Relaxed structures from a DFT study of Si on Al's site in AlAs (F-43m)

They can include metastable forms and reference structures, such as a clean host or a free molecule. Learned potentials proposed many of the starting structures, and made any amorphous part.

A periodic cell (Al26As27Si, charge +1), relaxed in r2SCAN:
54
Lattice="-8.5181 0 8.5181 0 8.5181 8.5181 -8.5181 8.5181 0" pbc="T T T"
Al -2.839 2.84 0.036
Al -5.67 5.664 0.039
Al -5.669 2.824 2.848
Al -8.477 5.664 2.849
Al -2.839 5.656 2.85
Al -2.83 0.025 2.851
Al -0.02 2.84 2.857
Al -5.665 8.477 2.854
As -4.252 4.238 4.266
As -7.088 7.085 4.277
As -9.921 9.925 4.281
Al -5.668 0.024 5.688
Al -8.483 2.839 5.678
Al -11.345 5.683 5.691
Al -5.668 5.656 5.681
Al -0.029 5.664 5.683
Al -8.504 8.505 5.698
Al -2.843 8.475 5.674
Al -11.354 11.343 5.685
Al -5.677 11.348 5.694
As -7.095 4.258 7.11
As -9.926 7.091 7.11
As -4.264 7.086 7.101
As -12.757 9.924 7.116
As -7.087 9.926 7.107
As -9.929 12.749 7.107
Al -5.663 2.839 8.499
Al -8.507 5.682 8.529
Al -2.835 5.663 8.49
Si -17.034 8.521 8.521
Al -11.339 8.504 8.531
Al -5.678 8.505 8.524
Al -8.509 11.332 8.526
As -9.926 4.259 9.942
As -12.76 7.086 9.947
As -7.086 7.09 9.949
As -15.639 9.901 9.917
As -9.93 9.926 9.947
As -4.259 9.924 9.939
As -7.092 12.752 9.944
As -9.897 15.638 9.91
As -12.764 12.776 9.951
Al -8.513 8.505 11.356
Al -11.343 11.348 11.358
Al -14.185 14.199 11.369
As -9.935 7.086 12.771
As -12.772 9.939 12.782
As -7.097 9.924 12.775
As -15.602 12.776 12.79
As -9.936 12.776 12.781
As -12.765 15.617 12.789
As -9.906 9.899 15.649
As -12.773 12.777 15.618
As -15.646 15.639 15.657

A periodic cell (Al26As27Si, charge -1), relaxed in r2SCAN:
54
Lattice="-8.5181 0 8.5181 0 8.5181 8.5181 -8.5181 8.5181 0" pbc="T T T"
Al -5.684 5.686 0.015
Si -7.735 7.715 0.78
Al -0.036 2.848 2.814
Al -8.502 5.688 2.833
Al -5.695 8.505 2.824
As -4.276 4.286 4.242
As -7.11 7.112 4.284
As -9.957 9.948 4.251
Al -2.856 2.861 5.662
Al -5.686 5.695 5.693
Al -8.531 8.526 5.682
As -7.13 4.257 7.065
As -9.957 7.1 7.08
As -4.246 7.135 7.076
As -12.784 9.949 7.08
As -7.101 9.953 7.085
As -9.944 12.789 7.093
Al -5.704 2.849 8.481
Al -8.532 5.671 8.504
Al -2.855 5.696 8.501
Al -11.355 8.525 8.507
Al -5.676 8.526 8.51
Al -8.522 11.355 8.515
As -9.97 4.256 9.907
As -12.754 7.111 9.927
As -7.118 7.111 9.919
As -15.621 9.962 9.931
As -9.952 9.953 9.935
As -4.257 9.973 9.903
As -12.792 12.776 9.921
As -7.103 12.761 9.933
As -9.974 15.605 9.974
Al -5.701 5.678 11.336
Al -2.875 8.545 11.34
Al -5.688 11.347 11.348
Al -11.341 5.695 11.35
Al -8.527 8.526 11.36
Al -11.375 11.367 11.376
As -9.959 7.135 12.792
As -12.781 9.922 12.772
As -7.134 9.974 12.78
As -15.632 12.774 12.764
As -9.932 12.78 12.775
As -12.8 15.624 12.754
Al -8.534 5.695 14.182
Al -5.695 8.546 14.161
Al -14.178 11.365 14.18
Al -11.379 14.177 14.176
Al -11.29 8.631 14.265
Al -8.629 11.301 14.255
As -12.777 12.778 15.623
As -15.578 15.604 15.579
As -9.8 9.819 15.754
Al -11.299 11.299 16.927

A periodic cell (Al26As27Si, charge -3), relaxed in r2SCAN:
54
Lattice="-8.5181 0 8.5181 0 8.5181 8.5181 -8.5181 8.5181 0" pbc="T T T"
Al -2.83 2.842 0.041
Al -8.515 5.69 2.847
Al -2.85 0.032 2.875
Al -5.668 2.863 2.851
As -7.092 7.151 4.225
As -9.911 9.984 4.248
As -4.255 4.306 4.263
Al -8.461 2.832 5.702
Al -2.845 2.833 5.671
Al -11.351 5.672 5.696
Al -5.736 5.694 5.67
Al -14.125 8.534 5.689
Al -8.506 8.529 5.665
Al -2.757 8.441 5.771
As -7.073 4.265 7.126
As -9.925 7.118 7.114
As -4.319 7.094 7.108
As -12.778 9.999 7.128
As -7.097 9.967 7.098
As -9.935 12.768 7.094
Si -0.813 7.656 7.728
Al -14.183 5.712 8.506
Al -8.497 5.671 8.535
Al -2.846 5.691 8.502
Al -11.379 8.529 8.523
Al -5.706 8.52 8.521
Al -8.511 11.361 8.523
Al -14.26 11.309 8.634
As -15.74 9.836 9.818
As -4.268 9.956 9.942
As -12.771 12.777 9.937
As -7.092 12.809 9.936
As -9.915 4.261 9.968
As -7.082 7.105 9.962
As -12.804 7.153 9.951
As -9.936 9.958 9.95
As -9.995 15.623 9.976
Al -11.367 5.694 11.317
Al -14.251 8.648 11.309
Al -16.91 11.312 11.304
Al -8.498 8.527 11.357
Al -11.387 11.346 11.393
Al -14.169 14.178 11.383
As -9.923 7.095 12.733
As -12.732 9.886 12.827
As -7.067 9.949 12.788
As -15.612 12.788 12.791
As -9.92 12.771 12.795
As -12.739 15.638 12.791
Al -8.51 5.706 14.212
Al -14.167 11.348 14.172
As -12.768 12.78 15.63
As -15.579 15.658 15.582
As -9.894 9.956 15.664

A periodic cell (Al26As27Si, charge -2, atomic moments summing to 0.2 μB), relaxed in r2SCAN:
54
Lattice="-8.5181 0 8.5181 0 8.5181 8.5181 -8.5181 8.5181 0" pbc="T T T"
Al -2.818 2.841 0.044
Al -5.671 2.868 2.848
Al -8.524 5.701 2.842
Al -11.36 8.542 2.879
As -7.091 7.144 4.228
As -9.914 9.983 4.249
As -4.253 4.299 4.267
Al -8.469 2.835 5.707
Al -11.343 5.674 5.696
Al -5.721 5.7 5.677
Al -14.143 8.536 5.687
Al -8.515 8.531 5.665
Al -11.355 11.356 5.68
Al -2.757 8.456 5.766
As -7.07 4.263 7.125
As -9.924 7.117 7.112
As -4.307 7.096 7.113
As -12.78 9.987 7.125
As -7.094 9.959 7.098
As -9.938 12.775 7.096
Si -0.8 7.678 7.73
Al -14.191 5.711 8.509
Al -8.505 5.673 8.531
Al -2.842 5.694 8.513
Al -11.37 8.531 8.522
Al -5.693 8.523 8.525
Al -8.519 11.365 8.516
Al -14.257 11.305 8.63
As -15.745 9.832 9.81
As -12.804 7.145 9.95
As -9.936 9.958 9.948
As -12.773 12.772 9.94
As -7.099 12.806 9.934
As -9.913 4.263 9.969
As -7.081 7.101 9.958
As -4.264 9.953 9.954
As -9.996 15.631 9.976
Al -11.36 5.7 11.324
Al -14.254 8.646 11.303
Al -16.922 11.308 11.3
Al -8.505 8.526 11.353
Al -11.38 11.349 11.392
Al -14.17 14.179 11.384
As -9.923 7.099 12.736
As -12.735 9.886 12.823
As -7.072 9.949 12.781
As -15.614 12.778 12.785
As -9.918 12.77 12.794
As -12.747 15.632 12.799
Al -8.518 5.701 14.204
Al -14.166 11.352 14.176
As -12.763 12.774 15.635
As -15.579 15.645 15.569
As -9.892 9.962 15.666

A periodic cell (Al26As27Si, atomic moments summing to 0.4 μB), relaxed in r2SCAN:
54
Lattice="-8.5181 0 8.5181 0 8.5181 8.5181 -8.5181 8.5181 0" pbc="T T T"
Al -2.812 2.807 0.039
Al -0.018 2.816 2.835
Al -5.676 2.854 2.836
Al -8.52 5.675 2.85
Al -2.833 5.671 2.843
Al -5.674 8.488 2.835
Al -11.38 8.514 2.872
As -4.248 4.257 4.266
As -7.097 7.093 4.266
As -9.94 9.934 4.272
Al -14.158 8.512 5.65
Al -8.472 2.807 5.699
Al -5.669 5.674 5.68
Al -8.516 8.515 5.686
Al -2.814 8.481 5.697
Al -5.667 11.335 5.685
Al -11.336 11.368 5.692
As -7.088 4.263 7.105
As -9.931 7.083 7.096
As -4.255 7.091 7.112
As -12.757 9.934 7.087
As -7.091 9.928 7.108
As -9.919 12.797 7.112
Al -5.676 2.817 8.492
Al -14.175 5.672 8.506
Al -8.507 5.68 8.525
Al -11.344 8.513 8.512
Al -5.671 8.514 8.534
Al -8.506 11.358 8.523
Al -11.361 14.193 8.537
Si -8.486 16.959 8.541
As -9.926 4.261 9.942
As -12.762 7.09 9.931
As -7.08 7.084 9.949
As -15.641 9.908 9.903
As -9.921 9.926 9.937
As -12.773 12.744 9.94
As -7.094 12.797 9.932
As -4.26 9.937 9.956
As -9.964 15.653 9.968
Al -8.498 8.512 11.36
Al -11.342 11.336 11.36
Al -14.183 14.173 11.363
As -9.92 7.087 12.774
As -12.76 9.913 12.785
As -7.073 9.935 12.769
As -15.605 12.743 12.774
As -9.919 12.741 12.794
As -12.765 15.586 12.78
Al -17.011 14.191 14.187
Al -11.346 14.172 14.197
As -12.751 12.74 15.623
As -15.578 15.65 15.584
As -9.871 9.882 15.675

A periodic cell (Al63As64Si, charge +1), relaxed in r2SCAN:
128
Lattice="-11.3574 0 11.3574 0 11.3574 11.3574 -11.3574 11.3574 0" pbc="T T T"
Al -2.845 2.845 0.029
Al -5.682 5.68 0.006
Al -8.517 8.516 0.031
Al -2.842 0.032 2.84
Al -5.685 2.844 2.843
Al -0.032 2.844 2.842
Al -8.514 5.672 2.844
Al -2.847 5.683 2.844
Al -11.327 8.516 2.842
Al -5.675 8.511 2.845
Al -8.515 11.327 2.843
As -4.261 4.259 4.258
As -7.099 7.097 4.259
As -9.938 9.939 4.269
As -12.776 12.778 4.269
Al -5.68 0.007 5.678
Al -8.514 2.844 5.672
Al -2.846 2.844 5.683
Al -11.352 5.68 5.676
Al -5.68 5.676 5.678
Al -0.008 5.68 5.679
Al -14.196 8.523 5.679
Al -8.513 8.511 5.683
Al -2.847 8.511 5.672
Al -5.681 11.35 5.677
Al -11.357 11.358 5.692
Al -8.521 14.197 5.681
As -7.1 4.259 7.097
As -9.94 7.101 7.1
As -4.261 7.097 7.097
As -12.779 9.938 7.1
As -7.102 9.939 7.099
As -15.615 12.778 7.1
As -9.937 12.781 7.1
As -12.777 15.615 7.1
Al -8.518 0.032 8.515
Al -11.329 2.845 8.512
Al -5.675 2.844 8.512
Al -14.197 5.684 8.518
Al -8.514 5.683 8.511
Al -2.846 5.672 8.512
Al -17.036 8.523 8.519
Al -11.356 8.521 8.52
Al -5.686 8.511 8.511
Al -0.034 8.516 8.514
Al -2.846 11.327 8.511
Al -14.195 11.359 8.52
Al -8.522 11.356 8.52
Al -11.36 14.194 8.521
Al -5.684 14.197 8.518
Al -8.522 17.036 8.519
As -9.941 4.271 9.938
As -12.78 7.104 9.935
As -7.102 7.101 9.937
As -15.616 9.938 9.936
As -9.939 9.94 9.938
As -4.272 9.94 9.935
As -18.447 12.778 9.939
As -12.777 12.777 9.938
As -7.103 12.781 9.934
As -15.616 15.615 9.938
As -9.937 15.616 9.935
As -12.778 18.446 9.937
Al -8.516 2.844 11.326
Al -2.844 8.516 11.324
Si -11.36 0.004 11.356
Al -11.359 5.695 11.357
Al -5.679 5.68 11.35
Al -14.196 8.521 11.359
Al -8.521 8.521 11.355
Al -17.024 11.358 11.358
Al -11.358 11.357 11.357
Al -5.695 11.358 11.355
Al -14.195 14.194 11.355
Al -8.522 14.194 11.358
Al -11.359 17.022 11.356
As -21.331 12.743 12.742
As -12.742 21.332 12.739
As -12.778 4.272 12.775
As -15.616 7.101 12.775
As -9.937 7.103 12.778
As -18.447 9.94 12.777
As -12.778 9.94 12.776
As -7.102 9.938 12.777
As -15.616 12.781 12.779
As -9.94 12.777 12.775
As -4.271 12.778 12.774
As -18.466 15.61 12.777
As -12.78 15.616 12.778
As -7.102 15.615 12.775
As -9.94 18.446 12.776
As -15.607 18.469 12.776
Al -8.52 5.684 14.195
Al -11.361 8.521 14.194
Al -5.681 8.523 14.194
Al -14.196 11.356 14.193
Al -8.522 11.359 14.193
Al -17.035 14.197 14.194
Al -11.357 14.194 14.193
Al -14.196 17.035 14.193
As -12.778 7.102 15.613
As -15.616 9.939 15.613
As -9.939 9.938 15.613
As -18.467 12.782 15.606
As -12.782 12.781 15.612
As -7.102 12.778 15.613
As -21.296 15.611 15.607
As -15.619 15.621 15.615
As -9.94 15.615 15.613
As -18.457 18.46 15.616
As -12.78 18.469 15.604
As -15.607 21.299 15.605
Al -8.521 8.523 17.034
Al -11.361 11.358 17.02
Al -14.197 14.197 17.031
Al -17.037 17.04 17.035
As -12.78 9.94 18.443
As -9.942 12.778 18.444
As -15.61 12.781 18.463
As -18.457 15.621 18.454
As -12.78 15.611 18.462
As -21.296 18.469 18.465
As -15.618 18.46 18.454
As -18.468 21.299 18.465
As -12.746 12.745 21.327
As -15.61 15.611 21.292
As -18.468 18.469 21.293
As -21.334 21.333 21.331

A periodic cell (Al63As64Si, atomic moments summing to 0.3 μB), relaxed in r2SCAN:
128
Lattice="-11.3574 0 11.3574 0 11.3574 11.3574 -11.3574 11.3574 0" pbc="T T T"
Al -2.826 2.814 0.038
Al -5.69 2.847 2.846
Al -0.03 2.829 2.832
Al -8.521 5.691 2.835
Al -2.846 5.683 2.844
Al -11.364 8.524 2.843
Al -8.526 11.332 2.83
As -4.263 4.263 4.261
As -7.097 7.105 4.259
As -9.948 9.941 4.265
As -12.795 12.779 4.266
Al -8.512 2.847 5.668
Al -2.847 2.847 5.689
Al -5.678 5.681 5.681
Al -8.521 8.517 5.68
Al -11.37 11.361 5.683
Al -5.676 11.353 5.681
Al -8.525 14.187 5.682
Al -11.352 17.021 5.678
As -7.097 4.262 7.095
As -9.945 7.098 7.096
As -4.26 7.107 7.097
As -12.783 9.936 7.098
As -7.102 9.939 7.1
As -15.62 12.78 7.094
As -9.945 12.773 7.103
As -12.78 15.623 7.103
Al -11.319 2.815 8.53
Al -5.668 2.847 8.51
Al -14.188 5.667 8.526
Al -8.513 5.684 8.511
Al -2.84 5.688 8.518
Al -11.359 8.52 8.517
Al -5.684 8.515 8.519
Al -2.827 11.322 8.53
Al -14.203 11.359 8.512
Al -8.523 11.354 8.521
Al -11.362 14.199 8.519
Al -5.681 14.185 8.525
Al -8.515 17.023 8.514
As -9.934 4.269 9.933
As -12.774 7.099 9.941
As -7.097 7.094 9.945
As -15.616 9.935 9.93
As -9.941 9.936 9.941
As -4.272 9.937 9.945
As -18.449 12.779 9.92
As -12.78 12.776 9.934
As -7.105 12.773 9.945
As -15.612 15.623 9.935
As -9.94 15.618 9.938
As -12.776 18.473 9.94
Al -8.524 2.83 11.326
Al -19.871 8.524 11.35
Al -17.03 11.361 11.344
Al -11.354 5.679 11.359
Al -14.198 8.52 11.355
Al -8.517 8.518 11.359
Al -2.857 8.52 11.361
Al -11.359 11.359 11.356
Al -5.687 11.356 11.369
Al -14.196 14.199 11.352
Al -8.522 14.198 11.361
Al -17.035 17.021 11.363
Al -11.361 17.039 11.354
Al -5.673 17.021 11.351
Si -11.334 22.666 11.38
As -21.322 12.767 12.747
As -12.781 4.269 12.78
As -15.618 7.097 12.77
As -9.939 7.1 12.776
As -18.449 9.941 12.765
As -12.774 9.935 12.774
As -7.1 9.934 12.785
As -15.61 12.774 12.77
As -9.936 12.774 12.778
As -4.276 12.778 12.791
As -18.469 15.594 12.775
As -12.776 15.617 12.775
As -7.105 15.624 12.777
As -15.616 18.45 12.783
As -9.945 18.472 12.769
As -12.814 21.325 12.794
Al -8.526 5.665 14.188
Al -17.035 8.516 14.192
Al -11.356 8.518 14.198
Al -14.193 11.354 14.191
Al -8.514 11.36 14.202
Al -2.874 11.36 14.22
Al -17.031 14.188 14.189
Al -11.354 14.198 14.193
Al -14.2 17.024 14.199
Al -17.034 19.872 14.203
As -12.77 7.094 15.618
As -15.615 9.938 15.612
As -9.929 9.933 15.615
As -18.466 12.774 15.605
As -12.771 12.773 15.609
As -7.092 12.776 15.623
As -21.297 15.594 15.602
As -15.619 15.607 15.622
As -9.938 15.624 15.609
As -18.463 18.445 15.608
As -12.783 18.453 15.616
As -15.625 21.291 15.626
Al -14.195 8.515 17.032
Al -11.345 11.356 17.027
Al -14.189 14.185 17.034
Al -17.037 17.034 17.034
Al -11.362 17.022 17.041
Al -19.869 19.872 17.038
Al -14.205 19.873 17.039
Al -17.032 22.704 17.04
As -12.769 9.938 18.443
As -9.924 12.778 18.439
As -18.445 21.29 18.447
As -15.599 12.772 18.473
As -18.45 15.606 18.451
As -12.774 15.586 18.477
As -21.289 18.449 18.456
As -15.61 18.44 18.46
Al -8.494 11.361 19.84
Al -11.354 8.52 19.859
Al -17.032 19.872 19.865
As -12.728 12.73 21.343
As -15.593 15.585 21.297
As -18.456 18.453 21.288
As -21.276 21.326 21.258

A periodic cell (Al26As27Si, charge +1), relaxed in HSE06:
54
Lattice="-8.5181 0 8.5181 0 8.5181 8.5181 -8.5181 8.5181 0" pbc="T T T"
Al -2.839 2.84 0.036
Al -5.67 5.664 0.039
Al -5.669 2.824 2.848
Al -8.477 5.664 2.849
Al -2.839 5.656 2.85
Al -2.83 0.025 2.851
Al -0.02 2.84 2.857
Al -5.665 8.477 2.854
As -4.252 4.238 4.266
As -7.088 7.085 4.277
As -9.921 9.925 4.281
Al -5.668 0.024 5.688
Al -8.483 2.839 5.678
Al -11.345 5.683 5.691
Al -5.668 5.656 5.681
Al -0.029 5.664 5.683
Al -8.504 8.505 5.698
Al -2.843 8.475 5.674
Al -11.354 11.343 5.685
Al -5.677 11.348 5.694
As -7.095 4.258 7.11
As -9.926 7.091 7.11
As -4.264 7.086 7.101
As -12.757 9.924 7.116
As -7.087 9.926 7.107
As -9.929 12.749 7.107
Al -5.663 2.839 8.499
Al -8.507 5.682 8.529
Al -2.835 5.663 8.49
Si -17.034 8.521 8.521
Al -11.339 8.504 8.531
Al -5.678 8.505 8.524
Al -8.509 11.332 8.526
As -9.926 4.259 9.942
As -12.76 7.086 9.947
As -7.086 7.09 9.949
As -15.639 9.901 9.917
As -9.93 9.926 9.947
As -4.259 9.924 9.939
As -7.092 12.752 9.944
As -9.897 15.638 9.91
As -12.764 12.776 9.951
Al -8.513 8.505 11.356
Al -11.343 11.348 11.358
Al -14.185 14.199 11.369
As -9.935 7.086 12.771
As -12.772 9.939 12.782
As -7.097 9.924 12.775
As -15.602 12.776 12.79
As -9.936 12.776 12.781
As -12.765 15.617 12.789
As -9.906 9.899 15.649
As -12.773 12.777 15.618
As -15.646 15.639 15.657

A periodic cell (Al26As27Si, charge -1), relaxed in HSE06:
54
Lattice="-8.5181 0 8.5181 0 8.5181 8.5181 -8.5181 8.5181 0" pbc="T T T"
Al -5.681 5.682 0.005
Si -7.731 7.707 0.784
Al -0.04 2.846 2.814
Al -8.513 5.684 2.836
Al -5.696 8.516 2.823
As -4.271 4.278 4.247
As -7.115 7.116 4.271
As -9.953 9.943 4.255
Al -2.85 2.857 5.668
Al -5.688 5.697 5.681
Al -8.528 8.523 5.686
As -7.128 4.258 7.061
As -9.953 7.097 7.084
As -4.247 7.133 7.071
As -12.78 9.944 7.083
As -7.099 9.952 7.087
As -9.94 12.788 7.097
Al -5.703 2.848 8.478
Al -8.528 5.669 8.507
Al -2.855 5.697 8.5
Al -11.352 8.522 8.51
Al -5.676 8.523 8.511
Al -8.52 11.353 8.517
As -9.973 4.258 9.909
As -12.766 7.115 9.923
As -7.117 7.11 9.921
As -15.632 9.958 9.92
As -9.95 9.952 9.938
As -4.262 9.976 9.904
As -12.796 12.779 9.917
As -7.108 12.773 9.928
As -9.971 15.613 9.969
Al -11.354 5.696 11.348
Al -5.701 5.68 11.336
Al -2.875 8.55 11.34
Al -5.691 11.359 11.345
Al -8.525 8.524 11.361
Al -11.377 11.37 11.371
As -12.804 15.631 12.75
As -9.964 7.133 12.79
As -12.776 9.928 12.777
As -7.132 9.977 12.775
As -15.637 12.777 12.76
As -9.939 12.774 12.785
Al -8.536 5.696 14.183
Al -5.695 8.551 14.161
Al -14.183 11.368 14.178
Al -11.381 14.186 14.173
Al -11.283 8.636 14.271
Al -8.631 11.293 14.261
As -12.767 12.772 15.615
As -15.582 15.612 15.582
As -9.772 9.794 15.783
Al -11.294 11.292 16.925

A periodic cell (Al26As27Si, net moment 1 μB), relaxed in HSE06:
54
Lattice="-8.5181 0 8.5181 0 8.5181 8.5181 -8.5181 8.5181 0" pbc="T T T"
Al -2.809 2.8 0.039
Al -5.685 2.86 2.832
Al -2.837 5.677 2.846
Al -5.672 8.489 2.844
Al -8.535 11.333 2.835
As -4.253 4.26 4.265
As -7.106 7.096 4.266
As -9.948 9.937 4.271
Al -8.478 2.798 5.71
Al -5.673 5.679 5.679
Al -14.166 8.511 5.655
Al -8.523 8.518 5.688
Al -2.817 8.481 5.701
Al -5.667 11.341 5.689
Al -11.338 11.373 5.695
As -7.088 4.264 7.103
As -9.936 7.087 7.099
As -4.259 7.091 7.116
As -12.762 9.939 7.088
As -7.096 9.935 7.108
As -9.923 12.811 7.115
Al -8.51 5.676 8.525
Al -11.346 8.519 8.513
Al -5.677 8.515 8.534
Al -14.201 11.332 8.5
Al -8.514 11.363 8.522
Al -11.368 14.194 8.551
Si -8.479 16.955 8.554
As -9.932 4.264 9.947
As -12.767 7.096 9.93
As -15.637 9.908 9.916
As -9.927 9.936 9.941
As -12.784 12.743 9.944
As -7.105 12.81 9.93
As -7.086 7.085 9.951
As -4.266 9.939 9.958
As -9.976 15.65 9.977
Al -8.502 8.515 11.36
Al -11.348 11.341 11.369
Al -14.185 14.177 11.369
Al -8.537 14.193 11.374
Al -11.383 17.027 11.387
As -9.92 7.091 12.778
As -12.761 9.918 12.793
As -7.076 9.94 12.77
As -15.61 12.744 12.772
As -9.92 12.738 12.808
As -12.771 15.599 12.785
Al -17.005 14.193 14.189
Al -11.353 14.174 14.2
As -12.746 12.74 15.632
As -15.574 15.65 15.579
As -9.872 9.868 15.683
Al -14.178 14.193 17.018

A periodic cell (Al26As27Si, charge -3), relaxed in HSE06:
54
Lattice="-8.5181 0 8.5181 0 8.5181 8.5181 -8.5181 8.5181 0" pbc="T T T"
Al -2.831 2.842 0.045
Al -5.671 2.858 2.849
Al -8.51 5.69 2.846
Al -2.849 0.038 2.875
As -7.089 7.151 4.227
As -9.91 9.989 4.25
As -4.259 4.301 4.259
Al -8.457 2.833 5.699
Al -2.844 2.842 5.671
Al -11.353 5.674 5.695
Al -5.727 5.695 5.672
Al -14.124 8.54 5.69
Al -8.509 8.526 5.664
Al -2.755 8.449 5.773
As -7.07 4.266 7.126
As -9.926 7.114 7.112
As -4.309 7.097 7.113
As -12.776 10.005 7.128
As -7.1 9.965 7.095
As -9.932 12.779 7.098
Si -0.81 7.662 7.731
Al -14.184 5.711 8.511
Al -8.499 5.669 8.533
Al -2.848 5.687 8.513
Al -11.38 8.525 8.518
Al -5.709 8.519 8.519
Al -8.513 11.361 8.523
Al -14.268 11.301 8.639
As -15.769 9.805 9.786
As -9.94 9.955 9.945
As -4.272 9.952 9.939
As -12.779 12.77 9.943
As -7.093 12.806 9.934
As -9.914 4.26 9.972
As -7.086 7.102 9.959
As -12.803 7.153 9.954
As -9.988 15.629 9.972
Al -11.366 5.694 11.325
Al -14.257 8.655 11.303
Al -16.904 11.303 11.296
Al -8.501 8.527 11.353
Al -11.381 11.35 11.394
Al -14.169 14.182 11.382
As -9.918 7.098 12.743
As -12.734 9.892 12.824
As -7.07 9.944 12.786
As -15.607 12.781 12.782
As -9.917 12.776 12.798
As -12.739 15.641 12.792
Al -14.166 11.351 14.176
Al -17.017 14.22 14.21
As -12.765 12.782 15.633
As -15.584 15.665 15.59
As -9.885 9.957 15.672

A periodic cell (Al26As27Si, charge -2, net moment 1 μB), relaxed in HSE06:
54
Lattice="-8.5181 0 8.5181 0 8.5181 8.5181 -8.5181 8.5181 0" pbc="T T T"
Al -2.821 2.841 0.049
Al -5.675 2.865 2.845
Al -8.517 5.699 2.844
Al -11.36 8.549 2.878
As -7.087 7.144 4.232
As -4.257 4.293 4.263
As -9.913 9.987 4.252
Al -8.464 2.836 5.703
Al -2.836 2.848 5.681
Al -11.343 5.675 5.696
Al -5.71 5.7 5.678
Al -14.144 8.542 5.687
Al -8.517 8.529 5.666
Al -2.758 8.466 5.764
As -7.066 4.264 7.124
As -9.925 7.113 7.112
As -4.296 7.102 7.117
As -12.778 9.992 7.125
As -7.096 9.958 7.096
As -9.934 12.785 7.101
Si -0.798 7.683 7.732
Al -14.189 5.708 8.514
Al -8.507 5.67 8.529
Al -2.845 5.69 8.521
Al -11.371 8.529 8.518
Al -5.698 8.522 8.524
Al -8.521 11.363 8.516
Al -14.263 11.299 8.633
As -15.772 9.805 9.782
As -9.94 9.956 9.945
As -4.269 9.95 9.95
As -12.781 12.766 9.946
As -7.101 12.803 9.931
As -9.914 4.262 9.974
As -12.801 7.145 9.953
As -7.085 7.096 9.955
As -9.988 15.633 9.973
Al -11.359 5.7 11.334
Al -8.507 8.525 11.348
Al -14.259 8.652 11.297
Al -16.917 11.3 11.294
Al -11.376 11.352 11.393
Al -14.17 14.183 11.383
As -9.917 7.103 12.746
As -12.74 9.892 12.818
As -7.076 9.946 12.777
As -15.607 12.772 12.777
As -9.916 12.773 12.797
As -12.746 15.635 12.801
Al -8.508 5.696 14.201
Al -14.165 11.353 14.18
As -12.761 12.777 15.637
As -15.584 15.648 15.578
As -9.885 9.962 15.672

A periodic cell (Al26As27Si, charge +1), relaxed in DD-RSH-CAM:
54
Lattice="-8.5181 0 8.5181 0 8.5181 8.5181 -8.5181 8.5181 0" pbc="T T T"
Al -2.839 2.84 0.036
Al -5.67 5.664 0.039
Al -5.669 2.824 2.848
Al -8.477 5.664 2.849
Al -2.839 5.656 2.85
Al -2.83 0.025 2.851
Al -0.02 2.84 2.857
Al -5.665 8.477 2.854
As -4.252 4.238 4.266
As -7.088 7.085 4.277
As -9.921 9.925 4.281
Al -5.668 0.024 5.688
Al -8.483 2.839 5.678
Al -11.345 5.683 5.691
Al -5.668 5.656 5.681
Al -0.029 5.664 5.683
Al -8.504 8.505 5.698
Al -2.843 8.475 5.674
Al -11.354 11.343 5.685
Al -5.677 11.348 5.694
As -7.095 4.258 7.11
As -9.926 7.091 7.11
As -4.264 7.086 7.101
As -12.757 9.924 7.116
As -7.087 9.926 7.107
As -9.929 12.749 7.107
Al -5.663 2.839 8.499
Al -8.507 5.682 8.529
Al -2.835 5.663 8.49
Si -17.034 8.521 8.521
Al -11.339 8.504 8.531
Al -5.678 8.505 8.524
Al -8.509 11.332 8.526
As -9.926 4.259 9.942
As -12.76 7.086 9.947
As -7.086 7.09 9.949
As -15.639 9.901 9.917
As -9.93 9.926 9.947
As -4.259 9.924 9.939
As -7.092 12.752 9.944
As -9.897 15.638 9.91
As -12.764 12.776 9.951
Al -8.513 8.505 11.356
Al -11.343 11.348 11.358
Al -14.185 14.199 11.369
As -9.935 7.086 12.771
As -12.772 9.939 12.782
As -7.097 9.924 12.775
As -15.602 12.776 12.79
As -9.936 12.776 12.781
As -12.765 15.617 12.789
As -9.906 9.899 15.649
As -12.773 12.777 15.618
As -15.646 15.639 15.657

A periodic cell (Al26As27Si, charge -1), relaxed in DD-RSH-CAM:
54
Lattice="-8.5181 0 8.5181 0 8.5181 8.5181 -8.5181 8.5181 0" pbc="T T T"
Al -5.68 5.681 0.002
Si -7.732 7.707 0.784
Al -0.04 2.846 2.813
Al -8.516 5.683 2.837
Al -5.696 8.52 2.824
As -4.271 4.278 4.247
As -7.115 7.117 4.268
As -9.953 9.943 4.255
Al -2.85 2.857 5.668
Al -5.689 5.697 5.68
Al -8.528 8.522 5.686
As -7.128 4.258 7.059
As -9.953 7.097 7.084
As -4.247 7.134 7.071
As -12.78 9.944 7.083
As -7.098 9.952 7.087
As -9.94 12.788 7.097
Al -5.704 2.847 8.477
Al -8.528 5.668 8.507
Al -2.854 5.697 8.5
Al -11.352 8.522 8.51
Al -5.676 8.522 8.511
Al -8.519 11.353 8.517
As -9.974 4.258 9.908
As -12.77 7.116 9.922
As -7.117 7.11 9.921
As -15.634 9.957 9.918
As -9.95 9.952 9.938
As -4.262 9.977 9.904
As -12.796 12.779 9.916
As -7.109 12.776 9.927
As -9.97 15.615 9.969
Al -11.355 5.697 11.348
Al -5.701 5.679 11.336
Al -2.876 8.55 11.34
Al -5.692 11.36 11.344
Al -8.525 8.523 11.362
Al -11.377 11.37 11.371
As -12.804 15.632 12.749
As -9.965 7.134 12.79
As -12.774 9.928 12.779
As -7.133 9.979 12.775
As -15.638 12.777 12.76
As -9.94 12.772 12.787
Al -8.536 5.696 14.183
Al -5.695 8.551 14.16
Al -14.183 11.368 14.178
Al -11.381 14.186 14.173
Al -11.28 8.637 14.274
Al -8.632 11.29 14.263
As -12.765 12.77 15.615
As -15.582 15.613 15.583
As -9.764 9.787 15.791
Al -11.291 11.289 16.925
